Relaxed structures: La2SiO5

In La2SiO5, one Si atom in 4 was replaced by B or Bi. All runs used one cell of 32 atoms, in which the atoms and the lattice relaxed.

La2SiO5 (P21/c), relaxed in HSE06:
{"group": "P2_1/c", "cell": {"a": 9.284, "b": 7.685, "c": 6.977, "beta": 109.16}, "sites": [["La", "4e", 0.009, 0.1264, 0.2309], ["La", "4e", 0.3895, 0.1604, 0.096], ["O", "4e", 0.1103, 0.1267, 0.9518], ["O", "4e", 0.1221, 0.6301, 0.9956], ["O", "4e", 0.2883, 0.0773, 0.3683], ["O", "4e", 0.3688, 0.0374, 0.7553], ["O", "4e", 0.412, 0.7312, 0.0495], ["Si", "4e", 0.2997, 0.5713, 0.0425]]}

La2SiO5 (P21/c), relaxed in r2SCAN:
{"group": "P2_1/c", "cell": {"a": 9.305, "b": 7.594, "c": 7.022, "beta": 108.86}, "sites": [["La", "4e", 0.0105, 0.125, 0.2329], ["La", "4e", 0.3895, 0.1567, 0.0946], ["O", "4e", 0.112, 0.1269, 0.9531], ["O", "4e", 0.1207, 0.6313, 0.9945], ["O", "4e", 0.2916, 0.0726, 0.3674], ["O", "4e", 0.3657, 0.0371, 0.7515], ["O", "4e", 0.4088, 0.7411, 0.0529], ["Si", "4e", 0.2991, 0.5754, 0.0421]]}

La2SiO5 (P21/c), relaxed in r2SCAN+D3(BJ)-ATM:
{"group": "P2_1/c", "cell": {"a": 9.296, "b": 7.512, "c": 7.023, "beta": 108.68}, "sites": [["La", "4e", 0.0122, 0.1243, 0.234], ["La", "4e", 0.3895, 0.1545, 0.0941], ["O", "4e", 0.1132, 0.1266, 0.9541], ["O", "4e", 0.1199, 0.6326, 0.994], ["O", "4e", 0.2934, 0.07, 0.3673], ["O", "4e", 0.364, 0.037, 0.7502], ["O", "4e", 0.4074, 0.747, 0.0554], ["Si", "4e", 0.2988, 0.5781, 0.0424]]}

B substituting for Si in La2SiO5 (P21/c), 1 in 4, spin-polarized, relaxed in HSE06:
32
Lattice="2.282 0.0306 -6.5847 -0.0225 -7.7089 0.0274 -9.1686 -0.027 0.0841" pbc="T T T"
O 1.159 -2.848 -6.561
O 1.153 -6.705 -6.243
O -3.229 -5.606 -6.204
Si -4.246 -4.37 -6.224
La -3.567 -1.184 -5.887
O -0.666 -4.428 -5.666
La -7.319 -0.957 -4.955
O -1.682 -7.395 -4.931
La 1.644 -4.828 -4.778
O -4.108 -3.585 -4.795
O -5.129 -0.607 -4.032
La -2.187 -5.027 -3.89
O -2.468 -1.782 -3.58
O -6.942 -2.885 -3.518
Si -1.507 -0.504 -3.549
O -6.746 -6.706 -3.168
O 0.043 -0.903 -3.213
O -4.511 -6.186 -3.019
O 0.02 -4.837 -2.953
B -5.452 -7.34 -2.928
La -4.693 -2.49 -2.577
O -1.892 -7.057 -2.409
La -8.496 -2.884 -1.684
O -5.244 -0.283 -1.65
O -2.894 -4.172 -1.642
La 0.488 -6.716 -1.492
O -6.236 -3.239 -0.762
La -3.403 -6.517 -0.574
O -3.66 -2.066 -0.263
Si -2.67 -3.328 -0.242
O -8.044 -0.989 -0.226
O -8.06 -4.861 0.044

B substituting for Si in La2SiO5 (P21/c), 1 in 4, spin-polarized, relaxed in PBEsol:
32
Lattice="2.259 0.0166 -6.5733 0.0012 -7.6537 0.0196 -9.0906 0.0013 0.0791" pbc="T T T"
O 1.171 -2.83 -6.525
O 1.163 -6.658 -6.243
O -3.227 -5.611 -6.201
Si -4.217 -4.341 -6.228
La -3.531 -1.163 -5.887
O -0.681 -4.403 -5.654
La -7.251 -0.926 -4.954
O -1.644 -7.333 -4.93
La 1.623 -4.791 -4.786
O -4.084 -3.553 -4.789
O -5.064 -0.583 -4.038
La -2.204 -5.026 -3.878
O -2.434 -1.813 -3.587
O -6.877 -2.84 -3.518
Si -1.48 -0.518 -3.544
O -6.66 -6.62 -3.185
O 0.082 -0.903 -3.214
O -4.384 -6.13 -2.982
O 0.03 -4.816 -2.954
B -5.338 -7.235 -2.937
La -4.649 -2.476 -2.588
O -1.83 -7.026 -2.383
La -8.432 -2.844 -1.69
O -2.852 -4.128 -1.646
O -5.223 -0.274 -1.648
La 0.513 -6.668 -1.496
O -6.17 -3.192 -0.781
La -3.37 -6.448 -0.6
O -3.623 -1.994 -0.274
Si -2.644 -3.279 -0.238
O -7.977 -0.961 -0.234
O -8.022 -4.788 0.018

B substituting for Si in La2SiO5 (P21/c), 1 in 4, spin-polarized, relaxed in r2SCAN+D3(BJ)-ATM:
32
Lattice="2.2654 0.0243 -6.6265 -0.0083 -7.6393 0.0255 -9.1191 -0.01 0.0787" pbc="T T T"
O 1.167 -2.82 -6.579
O 1.147 -6.642 -6.293
Si -4.231 -4.347 -6.28
O -3.266 -5.628 -6.235
La -3.542 -1.155 -5.936
O -0.702 -4.358 -5.698
La -7.282 -0.93 -4.993
O -1.646 -7.333 -4.942
O -4.111 -3.55 -4.855
La 1.637 -4.772 -4.822
O -5.069 -0.567 -4.07
La -2.202 -4.981 -3.905
O -2.405 -1.838 -3.619
Si -1.488 -0.525 -3.567
O -6.899 -2.838 -3.541
O -6.687 -6.603 -3.204
O 0.072 -0.888 -3.232
B -5.38 -7.237 -2.957
O -4.483 -6.069 -3.011
O 0.016 -4.807 -2.981
La -4.658 -2.478 -2.608
O -1.889 -7.034 -2.412
La -8.463 -2.85 -1.702
O -5.235 -0.276 -1.683
O -2.852 -4.119 -1.632
La 0.507 -6.658 -1.503
O -6.168 -3.23 -0.785
La -3.388 -6.467 -0.583
O -3.605 -1.971 -0.283
Si -2.652 -3.266 -0.236
O -7.996 -0.974 -0.23
O -8.039 -4.791 0.021

Bi substituting for Si in La2SiO5 (P21/c), 1 in 4, spin-polarized, relaxed in HSE06:
32
Lattice="2.2214 -0.0621 -6.629 -0.0338 -7.8015 -0.0827 -9.4122 -0.0413 -0.0836" pbc="T T T"
O -6.031 -5.078 -6.737
O 1.027 -2.882 -6.514
O 1.038 -6.904 -6.423
Si -4.488 -4.59 -6.426
O -3.447 -5.807 -6.306
La -3.742 -1.445 -6.152
O -0.777 -4.591 -5.854
La -7.696 -1.107 -5.17
O -1.769 -7.618 -5.149
O -4.303 -3.718 -5.045
La 1.468 -4.911 -4.915
O -5.411 -1.065 -4.44
La -2.256 -5.069 -3.971
O -7.264 -3.055 -3.71
O -2.756 -1.814 -3.739
O -7.369 -6.878 -3.603
Si -1.695 -0.609 -3.638
Bi -5.337 -7.073 -3.45
O -0.173 -1.086 -3.244
O -0.061 -4.933 -3.086
La -4.891 -2.818 -2.785
O -2.075 -7.214 -2.62
O -4.485 -5.323 -2.632
La -8.769 -3.009 -1.869
O -2.52 -4.129 -1.758
La 0.324 -6.89 -1.629
O -5.203 -0.32 -1.637
O -6.462 -3.378 -0.96
La -3.444 -6.56 -0.611
O -8.3 -1.049 -0.516
O -3.833 -2.263 -0.417
Si -2.673 -3.354 -0.347

Bi substituting for Si in La2SiO5 (P21/c), 1 in 4, spin-polarized, relaxed in PBEsol:
32
Lattice="2.2047 -0.0626 -6.6097 -0.0253 -7.7061 -0.0811 -9.3793 -0.0305 -0.0961" pbc="T T T"
O -6.042 -5.023 -6.744
O 1.04 -2.838 -6.498
O 1.026 -6.817 -6.401
Si -4.49 -4.55 -6.414
O -3.459 -5.79 -6.273
La -3.741 -1.402 -6.15
O -0.798 -4.531 -5.829
La -7.663 -1.075 -5.155
O -1.766 -7.518 -5.138
O -4.307 -3.672 -5.028
La 1.45 -4.851 -4.911
O -5.384 -1.048 -4.452
La -2.26 -5.004 -3.972
O -7.23 -3.008 -3.71
O -2.736 -1.848 -3.746
O -7.379 -6.783 -3.606
Si -1.686 -0.621 -3.631
Bi -5.317 -6.925 -3.462
O -0.153 -1.085 -3.228
O -0.067 -4.868 -3.081
La -4.874 -2.76 -2.784
O -2.071 -7.134 -2.601
O -4.423 -5.204 -2.581
La -8.732 -2.968 -1.869
O -2.482 -4.093 -1.755
La 0.316 -6.803 -1.634
O -5.185 -0.309 -1.649
O -6.43 -3.331 -0.971
La -3.424 -6.489 -0.621
O -8.263 -1.023 -0.519
O -3.806 -2.181 -0.438
Si -2.658 -3.295 -0.346

Bi substituting for Si in La2SiO5 (P21/c), 1 in 4, spin-polarized, relaxed in r2SCAN:
32
Lattice="2.2194 -0.0616 -6.6604 -0.0286 -7.7684 -0.081 -9.4202 -0.0347 -0.0896" pbc="T T T"
O -6.047 -5.058 -6.779
O 1.035 -6.868 -6.45
Si -4.5 -4.584 -6.462
O 1.033 -2.862 -6.546
O -3.474 -5.818 -6.334
La -3.747 -1.421 -6.191
O -0.799 -4.553 -5.881
O -1.762 -7.585 -5.161
La -7.712 -1.088 -5.19
O -4.325 -3.714 -5.077
La 1.47 -4.886 -4.944
O -5.409 -1.055 -4.477
La -2.263 -5.034 -3.993
O -2.738 -1.84 -3.769
O -7.264 -3.031 -3.727
Si -1.693 -0.617 -3.655
O -7.383 -6.84 -3.621
Bi -5.333 -7.007 -3.483
O -0.169 -1.087 -3.255
O -0.067 -4.914 -3.105
La -4.894 -2.791 -2.798
O -2.089 -7.203 -2.629
O -4.473 -5.271 -2.613
La -8.783 -2.997 -1.876
O -2.505 -4.109 -1.754
O -5.216 -0.314 -1.671
La 0.331 -6.86 -1.638
O -6.453 -3.376 -0.965
La -3.446 -6.544 -0.617
O -8.297 -1.039 -0.52
O -3.809 -2.207 -0.43
Si -2.672 -3.325 -0.345

Bi substituting for Si in La2SiO5 (P21/c), 1 in 4, spin-polarized, relaxed in r2SCAN+D3(BJ)-ATM:
32
Lattice="2.2091 -0.0614 -6.6579 -0.0273 -7.7187 -0.0808 -9.3933 -0.033 -0.0951" pbc="T T T"
O -6.04 -5.032 -6.786
Si -4.492 -4.565 -6.463
O 1.037 -2.842 -6.545
O 1.025 -6.822 -6.449
O -3.484 -5.813 -6.333
La -3.737 -1.4 -6.197
O -0.814 -4.509 -5.877
O -1.756 -7.537 -5.155
La -7.693 -1.075 -5.19
O -4.321 -3.7 -5.077
La 1.46 -4.851 -4.946
O -5.389 -1.043 -4.486
La -2.264 -4.992 -3.992
O -2.716 -1.859 -3.777
O -7.239 -3.01 -3.729
Si -1.688 -0.623 -3.655
O -7.366 -6.791 -3.628
Bi -5.317 -6.948 -3.494
O -0.162 -1.084 -3.25
O -0.073 -4.881 -3.106
La -4.881 -2.765 -2.8
O -2.095 -7.167 -2.626
O -4.468 -5.227 -2.599
La -8.755 -2.979 -1.877
O -2.497 -4.084 -1.747
O -5.211 -0.311 -1.688
La 0.33 -6.816 -1.64
O -6.423 -3.36 -0.967
La -3.439 -6.508 -0.619
O -8.266 -1.03 -0.521
O -3.781 -2.157 -0.439
Si -2.662 -3.291 -0.346
